Relaxed structures: AuGa3

Biaxial strain was applied to AuGa3 in the (001) plane. Positive strain is tensile. Indices refer to the conventional cell of the ordered crystal (Amm2). The atoms and the rest of the lattice relaxed, so that the only stress is the imposed one.

AuGa3 (Amm2), +1.5% biaxial strain in the (001) plane, relaxed in PBEsol:
{"group": "Amm2", "cell": {"a": 6.073, "b": 2.908, "c": 8.074}, "sites": [["Au", "2a", 0, 0, 0.1378], ["Ga", "2b", 0.5, 0, 0.1351], ["Ga", "4c", 0.2437, 0, 0.8636]]}

AuGa3 (Amm2), +3% biaxial strain in the (001) plane, relaxed in PBEsol:
{"group": "Amm2", "cell": {"a": 6.163, "b": 2.951, "c": 7.944}, "sites": [["Au", "2a", 0, 0, 0.1394], ["Ga", "2b", 0.5, 0, 0.1355], ["Ga", "4c", 0.2432, 0, 0.8626]]}

AuGa3 (Amm2), +4.5% biaxial strain in the (001) plane, relaxed in PBEsol:
{"group": "Amm2", "cell": {"a": 6.252, "b": 2.994, "c": 7.847}, "sites": [["Au", "2a", 0, 0, 0.1407], ["Ga", "2b", 0.5, 0, 0.136], ["Ga", "4c", 0.2421, 0, 0.8616]]}

AuGa3 (Amm2), +4.5% biaxial strain in the (001) plane, other dimensions held, relaxed in PBEsol:
{"group": "Amm2", "cell": {"a": 6.252, "b": 2.994, "c": 8.215}, "sites": [["Au", "2a", 0, 0, 0.139], ["Ga", "2b", 0.5, 0, 0.1353], ["Ga", "4c", 0.2372, 0, 0.8628]]}
